Relaxed structures: InGaNAs

Films of InGaNAs with (11-20) faces were cut to different thicknesses. Each has the bulk's composition, and bare surfaces. Indices refer to the conventional cell of the ordered crystal (R3m). The in-plane lattice was held at the bulk's, and all atoms relaxed.

InGaNAs (R3m), relaxed in LDA (Quantum ESPRESSO):
{"group": "R3m", "cell": {"a": 3.713, "c": 18.343}, "sites": [["As", "3a", 0, 0, 0.4966], ["Ga", "3a", 0, 0, 0.11], ["In", "3a", 0, 0, 0.6384], ["N", "3a", 0, 0, 0.005]]}

The (11-20) surface of InGaNAs (R3m), 3.7 Å film, relaxed in LDA (Quantum ESPRESSO):
8
Lattice="6.4795 0.002 0 -2.1302 6.069 0 0 0 14.8609" pbc="T T F"
As 3.174 0.203 6.004
N 5.12 3.075 6.85
In -0.941 5.062 7.069
Ga 3.499 2.285 7.176
Ga 2.433 5.32 7.685
In 0.124 2.027 7.792
N 6.185 0.04 8.011
As 2.109 3.238 8.857

The (11-20) surface of InGaNAs (R3m), 5.6 Å film, relaxed in LDA (Quantum ESPRESSO):
12
Lattice="6.4795 0.002 0 -2.1302 6.069 0 0 0 16.7217" pbc="T T F"
As 1.289 6.024 6.098
Ga 3.56 2.256 6.691
N 5.181 3.103 6.669
In -1.06 5.146 6.818
N 6.283 0.038 8.361
In -0.284 2.209 8.361
As 2.081 3.151 8.361
Ga 2.274 5.559 8.361
In -1.06 5.146 9.904
Ga 3.56 2.256 10.031
N 5.181 3.103 10.053
As 1.289 6.024 10.623

The (11-20) surface of InGaNAs (R3m), 7.4 Å film, relaxed in LDA (Quantum ESPRESSO):
16
Lattice="6.4795 0.002 0 -2.1302 6.069 0 0 0 18.5826" pbc="T T F"
As 1.28 6.054 5.953
Ga 3.572 2.213 6.797
N 5.175 3.111 6.84
In -0.954 5.154 6.939
Ga 2.341 5.491 8.114
N 6.298 0.005 8.325
In -0.274 2.173 8.411
As 2.134 3.12 8.462
As 3.2 0.085 10.121
In -1.339 5.207 10.171
N 5.233 3.04 10.258
Ga 3.406 2.456 10.468
In 0.111 2.119 11.643
N 6.24 0.076 11.743
Ga 2.507 5.247 11.785
As 2.345 3.019 12.629
